Relaxed structures from a DFT study of Ga on Ge's site in GeSe (Pnma)

They can include metastable forms and reference structures, such as a clean host or a free molecule. Learned potentials proposed many of the starting structures, and made any amorphous part.

A periodic cell (GaGe23Se24, net moment 1 μB), relaxed in DD-RSH-CAM:
48
Lattice="0 -3.7969 -9.0978 0 -11.3908 0 -10.9665 0 -4.5489" pbc="T T T"
Ga -9.73 -14.201 -13.017
Se -9.306 -8.501 -11.472
Se -9.367 -12.253 -11.431
Se -9.358 -4.756 -11.431
Ge -6.87 -12.272 -10.876
Ge -6.819 -8.473 -10.86
Ge -6.854 -4.683 -10.878
Ge -1.267 -12.419 -9.617
Ge -1.297 -8.574 -9.592
Se -7.152 -10.378 -9.175
Se -7.128 -6.586 -9.173
Se -7.169 -2.795 -9.198
Se -3.78 -8.6 -9.051
Se -3.757 -12.407 -9.042
Se -3.719 -4.794 -9.048
Ge -9.628 -10.402 -8.624
Ge -9.615 -6.606 -8.616
Ge -9.64 -2.818 -8.612
Ge -4.148 -10.512 -7.378
Ge -4.133 -6.699 -7.384
Ge -4.148 -2.922 -7.38
Se -9.284 -12.306 -6.948
Se -9.291 -8.505 -6.932
Se -9.278 -4.709 -6.928
Se -1.686 -10.475 -6.729
Se -1.677 -6.678 -6.732
Se -1.693 -2.888 -6.691
Ge -6.828 -12.268 -6.281
Ge -6.834 -8.472 -6.286
Ge -6.815 -4.68 -6.283
Ge -1.348 -12.362 -5.037
Ge -1.345 -8.575 -5.049
Ge -1.324 -4.792 -5.027
Se -7.285 -10.382 -4.663
Se -7.177 -6.584 -4.602
Se -7.195 -2.79 -4.609
Se -3.822 -12.407 -4.475
Se -3.827 -8.592 -4.485
Se -3.795 -4.805 -4.44
Ge -9.652 -6.606 -4.046
Ge -9.669 -2.813 -4.044
Ge -4.164 -10.508 -2.808
Ge -4.118 -6.723 -2.772
Ge -4.096 -2.91 -2.758
Se -1.666 -10.467 -2.23
Se -1.631 -6.691 -2.17
Se -1.605 -2.87 -2.178
Ge -1.234 -0.925 -0.536

A periodic cell (GaGe23Se24, charge -1), relaxed in DD-RSH-CAM:
48
Lattice="0 -3.7969 -9.0978 0 -11.3908 0 -10.9665 0 -4.5489" pbc="T T T"
Ga -9.978 -14.21 -13.165
Ge -9.652 -10.405 -13.051
Ge -9.653 -6.609 -13.054
Se -9.344 -12.268 -11.395
Se -9.277 -8.502 -11.389
Se -9.337 -4.743 -11.402
Ge -6.874 -12.266 -10.872
Ge -6.866 -4.682 -10.886
Ge -6.783 -8.479 -10.815
Se -7.142 -2.793 -9.194
Se -7.114 -10.391 -9.14
Se -7.089 -6.582 -9.149
Se -3.692 -12.425 -9.048
Se -3.76 -8.596 -9.047
Se -3.673 -4.778 -9.031
Ge -9.58 -6.601 -8.654
Ge -9.6 -10.407 -8.637
Ge -9.616 -2.818 -8.639
Ge -4.11 -10.532 -7.395
Ge -4.111 -6.685 -7.382
Ge -4.123 -2.909 -7.375
Se -9.315 -12.318 -6.953
Se -9.301 -8.49 -6.945
Se -9.304 -4.707 -6.947
Se -1.655 -10.476 -6.718
Se -1.659 -6.688 -6.69
Se -1.667 -2.891 -6.669
Ge -6.844 -12.225 -6.254
Ge -6.837 -8.524 -6.261
Ge -6.849 -4.678 -6.271
Ge -1.34 -12.366 -5.016
Ge -1.361 -8.583 -5.013
Ge -1.383 -4.795 -4.958
Se -7.331 -10.385 -4.619
Se -7.193 -6.599 -4.608
Se -7.193 -2.775 -4.602
Se -3.829 -12.383 -4.482
Se -3.849 -8.603 -4.481
Se -3.881 -4.811 -4.497
Ge -4.146 -10.506 -2.782
Ge -4.17 -6.713 -2.797
Ge -4.157 -2.913 -2.81
Se -1.668 -6.661 -2.279
Se -1.667 -2.889 -2.263
Se -1.621 -10.469 -2.222
Ge -1.179 -8.583 -0.572
Ge -1.293 -4.778 -0.6
Ge -1.157 -0.948 -0.565
